Relaxed structures: MgAu14Cu

In MgAu14Cu, one Au atom in 28 (site 4 of 5) was replaced by Zn or Ag. All runs used one cell of 32 atoms, in which the atoms and the lattice relaxed.

MgAu14Cu (P4/mmm), relaxed in r2SCAN:
{"group": "P4/mmm", "cell": {"a": 5.755, "c": 8.274}, "sites": [["Au", "1b", 0, 0, 0.5], ["Au", "1d", 0.5, 0.5, 0.5], ["Au", "2e", 0, 0.5, 0.5], ["Au", "2f", 0, 0.5, 0], ["Au", "8r", 0.2513, 0.2513, 0.2423], ["Cu", "1c", 0.5, 0.5, 0], ["Mg", "1a", 0, 0, 0]]}

MgAu14Cu (P4/mmm), relaxed in PBEsol:
{"group": "P4/mmm", "cell": {"a": 5.714, "c": 8.159}, "sites": [["Au", "1b", 0, 0, 0.5], ["Au", "1d", 0.5, 0.5, 0.5], ["Au", "2e", 0, 0.5, 0.5], ["Au", "2f", 0, 0.5, 0], ["Au", "8r", 0.2515, 0.2515, 0.2434], ["Cu", "1c", 0.5, 0.5, 0], ["Mg", "1a", 0, 0, 0]]}

MgAu14Cu (P4/mmm), relaxed in HSE06:
{"group": "P4/mmm", "cell": {"a": 5.776, "c": 8.248}, "sites": [["Au", "1b", 0, 0, 0.5], ["Au", "1d", 0.5, 0.5, 0.5], ["Au", "2e", 0, 0.5, 0.5], ["Au", "2f", 0, 0.5, 0], ["Au", "8r", 0.2511, 0.2511, 0.2436], ["Cu", "1c", 0.5, 0.5, 0], ["Mg", "1a", 0, 0, 0]]}

Zn substituting for Au (site 4 of 5) in MgAu14Cu (P4/mmm), 1 in 28, relaxed in r2SCAN:
{"group": "Fmmm", "cell": {"a": 11.532, "b": 11.621, "c": 16.259}, "sites": [["Au", "4b", 0, 0, 0.5], ["Au", "8c", 0, 0.25, 0.25], ["Au", "8d", 0.25, 0, 0.25], ["Au", "8e", 0.25, 0.25, 0], ["Au", "8f", 0.25, 0.25, 0.25], ["Au", "8i", 0, 0, 0.2481], ["Au", "32p", 0.1232, 0.122, 0.1164], ["Au", "32p", 0.1264, 0.1245, 0.3773], ["Cu", "8g", 0.2462, 0, 0.5], ["Mg", "8h", 0, 0.2441, 0.5], ["Zn", "4a", 0, 0, 0]]}

Zn substituting for Au (site 4 of 5) in MgAu14Cu (P4/mmm), 1 in 28, relaxed in PBEsol:
{"group": "Fmmm", "cell": {"a": 11.429, "b": 11.484, "c": 16.139}, "sites": [["Au", "4b", 0, 0, 0.5], ["Au", "8c", 0, 0.25, 0.25], ["Au", "8d", 0.25, 0, 0.25], ["Au", "8e", 0.25, 0.25, 0], ["Au", "8f", 0.25, 0.25, 0.25], ["Au", "8i", 0, 0, 0.2487], ["Au", "32p", 0.1236, 0.1223, 0.1178], ["Au", "32p", 0.1264, 0.1244, 0.3772], ["Cu", "8g", 0.2474, 0, 0.5], ["Mg", "8h", 0, 0.245, 0.5], ["Zn", "4a", 0, 0, 0]]}

Zn substituting for Au (site 4 of 5) in MgAu14Cu (P4/mmm), 1 in 28, relaxed in HSE06:
{"group": "Fmmm", "cell": {"a": 11.582, "b": 11.647, "c": 16.233}, "sites": [["Au", "4b", 0, 0, 0.5], ["Au", "8c", 0, 0.25, 0.25], ["Au", "8d", 0.25, 0, 0.25], ["Au", "8e", 0.25, 0.25, 0], ["Au", "8f", 0.25, 0.25, 0.25], ["Au", "8i", 0, 0, 0.2486], ["Au", "32p", 0.1234, 0.1225, 0.1177], ["Au", "32p", 0.1263, 0.1245, 0.3771], ["Cu", "8g", 0.247, 0, 0.5], ["Mg", "8h", 0, 0.244, 0.5], ["Zn", "4a", 0, 0, 0]]}

Ag substituting for Au (site 4 of 5) in MgAu14Cu (P4/mmm), 1 in 28, relaxed in r2SCAN:
{"group": "Fmmm", "cell": {"a": 11.508, "b": 11.531, "c": 16.515}, "sites": [["Ag", "4a", 0, 0, 0], ["Au", "4b", 0, 0, 0.5], ["Au", "8c", 0, 0.25, 0.25], ["Au", "8d", 0.25, 0, 0.25], ["Au", "8e", 0.25, 0.25, 0], ["Au", "8f", 0.25, 0.25, 0.25], ["Au", "8i", 0, 0, 0.2488], ["Au", "32p", 0.1253, 0.1241, 0.1202], ["Au", "32p", 0.1257, 0.1242, 0.3783], ["Cu", "8g", 0.2481, 0, 0.5], ["Mg", "8h", 0, 0.2477, 0.5]]}

Ag substituting for Au (site 4 of 5) in MgAu14Cu (P4/mmm), 1 in 28, relaxed in PBEsol:
{"group": "Fmmm", "cell": {"a": 11.423, "b": 11.428, "c": 16.314}, "sites": [["Ag", "4a", 0, 0, 0], ["Au", "4b", 0, 0, 0.5], ["Au", "8c", 0, 0.25, 0.25], ["Au", "8d", 0.25, 0, 0.25], ["Au", "8e", 0.25, 0.25, 0], ["Au", "8f", 0.25, 0.25, 0.25], ["Au", "8i", 0, 0, 0.2493], ["Au", "32p", 0.1255, 0.124, 0.121], ["Au", "32p", 0.1258, 0.1242, 0.3779], ["Cu", "8g", 0.2487, 0, 0.5], ["Mg", "8h", 0, 0.2485, 0.5]]}

Ag substituting for Au (site 4 of 5) in MgAu14Cu (P4/mmm), 1 in 28, relaxed in HSE06:
{"group": "Fmmm", "cell": {"a": 11.557, "b": 11.572, "c": 16.465}, "sites": [["Ag", "4a", 0, 0, 0], ["Au", "4b", 0, 0, 0.5], ["Au", "8c", 0, 0.25, 0.25], ["Au", "8d", 0.25, 0, 0.25], ["Au", "8e", 0.25, 0.25, 0], ["Au", "8f", 0.25, 0.25, 0.25], ["Au", "8i", 0, 0, 0.2491], ["Au", "32p", 0.1254, 0.1244, 0.1213], ["Au", "32p", 0.1256, 0.1243, 0.3778], ["Cu", "8g", 0.2485, 0, 0.5], ["Mg", "8h", 0, 0.2479, 0.5]]}
